Relaxed structures: Cd3Sn5O8

In Cd3Sn5O8, every O atom was replaced by S or Se. Each began in the structure of Cd3Sn5O8, and the atoms and the lattice relaxed within its symmetry.

Cd3Sn5O8 (Fmm2), unstable to distortion according to a learned potential, relaxed in vdW-DF-C09 (SIESTA):
{"group": "Fmm2", "cell": {"a": 11.127, "b": 11.155, "c": 8.889}, "sites": [["Cd", "4a", 0, 0, 0.9049], ["Cd", "8c", 0, 0.248, 0.1123], ["O", "16e", 0.1232, 0.1208, 0.4948], ["O", "16e", 0.1354, 0.1269, 0.004], ["Sn", "4a", 0, 0, 0.3726], ["Sn", "8b", 0.25, 0.25, 0.3769], ["Sn", "8d", 0.2452, 0, 0.6246]]}

Cd3Sn5S8 (Fmm2), unstable to distortion according to a learned potential, relaxed in vdW-DF-C09 (SIESTA):
{"group": "Fmm2", "cell": {"a": 14.124, "b": 14.154, "c": 7.53}, "sites": [["Cd", "4a", 0, 0, 0.0932], ["Cd", "8c", 0, 0.2483, 0.9076], ["S", "16e", 0.1253, 0.1245, 0.4919], ["S", "16e", 0.1287, 0.1249, 0.9977], ["Sn", "4a", 0, 0, 0.65], ["Sn", "8b", 0.25, 0.25, 0.1727], ["Sn", "8d", 0.2472, 0, 0.3189]]}

Cd3Sn5Se8 (Fmm2), unstable to distortion according to a learned potential, relaxed in rev-vdW-DF2 (VASP):
{"group": "Fmm2", "cell": {"a": 14.806, "b": 14.879, "c": 7.923}, "sites": [["Cd", "4a", 0, 0, 0.0464], ["Cd", "8c", 0, 0.2485, 0.9297], ["Se", "16e", 0.1262, 0.1237, 0.497], ["Se", "16e", 0.1324, 0.126, 0.9949], ["Sn", "4a", 0, 0, 0.6428], ["Sn", "8b", 0.25, 0.25, 0.1766], ["Sn", "8d", 0.2413, 0, 0.3153]]}

Cd3Sn5Se8 (Fmm2), unstable to distortion according to a learned potential, relaxed in vdW-DF-C09 (SIESTA):
{"group": "Fmm2", "cell": {"a": 14.789, "b": 14.848, "c": 7.774}, "sites": [["Cd", "4a", 0, 0, 0.0784], ["Cd", "8c", 0, 0.2482, 0.9127], ["Se", "16e", 0.126, 0.1246, 0.4945], ["Se", "16e", 0.1306, 0.1249, 0.9959], ["Sn", "4a", 0, 0, 0.6527], ["Sn", "8b", 0.25, 0.25, 0.1815], ["Sn", "8d", 0.2442, 0, 0.3093]]}
